Computed properties of ZrSiSe4 (I-4m2)

This crystal was modelled from ZrTiO4 (I-4m2; itself made from TiO2 by substitution) by replacing O by Se, then replacing Ti by Si.

Method
The geometry is from PBEsol (GPAW, 550 eV cutoff) under symmetry constraints. Single-point runs followed with the hybrid HSE06 (VASP). Values from the machine-learned potential MACE-MPA-0 follow a separate relaxation.

Computing times, on virtual CPUs of a shared server
Method | k-points | One run
PBEsol (GPAW) | 7×7×7 | 4.2 min on 2 CPUs
HSE06 (VASP) | 4×4×4 | not given
MACE-MPA-0 | n/a | under 1 s on 1 CPU
One run is the wall time to compute the 6-atom cell from scratch, at fixed geometry with those k-points, plus any analysis of its bands, orbitals and charges, which differs between methods.

The cell's proportions changed by 25% as it relaxed. A machine-learned potential finds that this structure, once disturbed, distorts and gains at least 128 meV per atom.

Structure
data_ZrSiSe4
_symmetry_space_group_name_H-M 'I-4m2'
_symmetry_Int_Tables_number 119
_cell_length_a 4.983
_cell_length_b 4.983
_cell_length_c 12.651
_cell_angle_alpha 90
_cell_angle_beta 90
_cell_angle_gamma 90
loop_
_atom_site_label
_atom_site_fract_x
_atom_site_fract_y
_atom_site_fract_z
Se1 0.5 0 0.0402
Se2 0 0 0.1878
Si1 0 0 0
Zr1 0.5 0 0.25

Properties
Property | Method and value
Band gap (eV) | PBEsol gives 0.53, HSE06 gives 1.20
Formation energy (eV/atom) | PBEsol gives −0.614, MACE-MPA-0 gives −0.569
Volume per atom (Å³) | PBEsol gives 26.17, MACE-MPA-0 gives 27.46
Harmonic-mean electron mass (m_e) | PBEsol gives 0.484
Harmonic-mean hole mass (m_e) | PBEsol gives 0.56

In PBEsol the gap is direct; the valence edge is mainly Se p; the conduction edge is mainly Se p and Si s.

Stability
At 0 K, local-orbital PBE in the program CP2K finds it unstable, with imaginary vibration at the zone centre (down to 147i cm⁻¹).